Crystal record: SnSi2CGe2 (Cm)

The starting structure is that of SiGe (F-43m), with 1/3 of the Si replaced by Sn and 1/3 of the Ge replaced by C in one ordered arrangement.

r2SCAN: meta-GGA DFT (our DFT code), gave the structure
PBEsol: plane-wave DFT (our DFT code), relaxed for itself
PET-OMAD-S: machine-learned potential, relaxed for itself

Computing times, on virtual CPUs of a shared Intel Xeon (Granite Rapids) server
Method | k-points | One run
r2SCAN (our DFT code) | 9×5×4 | 96 s on 8 CPUs
r2SCAN (VASP) | 9×5×4 | not given
PBEsol (our DFT code) | 9×5×4 | 98 s on 4 CPUs
rSCAN (VASP) | 9×5×4 | not given
PET-OMAD-S | n/a | under 1 s on 1 CPU
One run is the wall time to compute the 12-atom cell from scratch, at fixed geometry with those k-points, plus any analysis of its bands, orbitals and charges, which differs between methods.

The density of states is a broadened average over interpolated bands, and can be 20% or more from the value at the Fermi level itself. The formation energy's elemental references include diamond-cubic C.

The crystal is monoclinic, Cm (No. 8), with a = 16.661 Å, b = 3.732 Å, c = 7.607 Å, β = 103.0°. Its sites are C 2a (0.0893, 0, 0.825), 2a (0.0768, 0, 0.260); Si 2a (0.0201, 0, 0.006), 2a (0.3283, 0, 0.680), 2a (0.6485, 0, 0.840), 2a (0.3393, 0, 0.153); Ge 2a (0.4306, 0, 0.956), 2a (0.7385, 0, 0.642), 2a (0.4065, 0, 0.458), 2a (0.7526, 0, 0.105); Sn 2a (0.6527, 0, 0.314), 2a (0.0168, 0, 0.512).

Property | Method and value
Formation energy (eV/atom) | r2SCAN gives 0.349, PBEsol gives 0.345, PET-OMAD-S gives 0.319
Bulk modulus (GPa) | PET-OMAD-S gives 88
Density of states within 0.4 eV of E_F (states/eV per atom) | r2SCAN gives 0.13, PBEsol gives 0.18

At 0 K, PET-OMAD-S finds no imaginary vibration in a supercell of 24 atoms. In r2SCAN it is unstable against its elements.